TaWCSe2 (P3m1)

TaWCSe2 was built from TaNbCSe2 (P3m1) by replacing Nb by W.

We optimised the atoms and lattice with plane-wave r2SCAN+D3(BJ) in our DFT code, keeping the symmetry. We then ran the hybrid HISS (our DFT code) on the result. For comparison we relaxed it with the hybrid HSE06+D3(BJ) (our DFT code) and rVV10 (our DFT code).

Computing times, on virtual CPUs of a shared AMD EPYC server
Method | k-points | One run
r2SCAN+D3(BJ) (our DFT code) | 12×12×4 | 49 s on 1 CPU
r2SCAN+D3(BJ) (VASP) | 12×12×4 | not given
rVV10 (our DFT code) | 12×12×4 | 34 s on 1 CPU
r2SCAN+rVV10 (VASP) | 12×12×4 | not given
HISS (our DFT code) | 10×10×3 | 75 s on 2 CPUs
HSE06+D3(BJ) (our DFT code) | 10×10×3 | 75 s on 2 CPUs
One run is the wall time to compute the 5-atom cell from scratch, at fixed geometry with those k-points, plus any analysis of its bands, orbitals and charges, which differs between methods.

A machine-learned potential finds that this structure, once disturbed, distorts and gains at least 6 meV per atom. The formation energy's elemental references include diamond-cubic C. HSE06+D3(BJ) (our DFT code): In tests on layered crystals, this functional made a layer's own lattice about 1% too small, and put the layers about 3% too close. HSE06+D3(BJ) tends to make a metal's bands too wide and its moments too large, so a GGA is often nearer to measurement. HISS tends to make a metal's bands too wide and its moments too large, so a GGA is often nearer to measurement. HISS is a doubly range-separated hybrid on PBE, with exact exchange only at middle range. The density of states is a broadened average over interpolated bands, and can be 20% or more from the value at the Fermi level itself.

The crystal is trigonal (P3m1). Its primitive cell in extended XYZ format, in Å:
5
Lattice="3.2983 0 0 -1.6491 2.8564 0 0 0 8.8631" pbc="T T T"
C 1.649 0.952 1.063
Se 0 0 3.895
Se 0 1.904 7.02
W 0 1.904 2.13
Ta 0 0 8.808

Property | r2SCAN+D3(BJ) | HSE06+D3(BJ) | rVV10 | HISS
Formation energy (eV/atom) | −0.574 | −0.570 | −0.431 | n/a
Volume per atom (Å³) | 16.70 | 15.64 | 17.40 | n/a
Bulk modulus (GPa) | n/a | 99 | 71 | n/a
Density of states at E_F (states/eV per atom) | 0.37 | 0.25 | 0.39 | 0.29
Shear modulus (GPa) | n/a | 69 | 42 | n/a
Highest phonon at Γ (cm⁻¹) | 634 | 687 | 603 | n/a

It has no band gap in r2SCAN+D3(BJ), and the states at the Fermi level are mainly W d and Se p. It has none in HISS or HSE06+D3(BJ) either.

At 0 K, r2SCAN+D3(BJ) finds no imaginary vibration at the zone centre.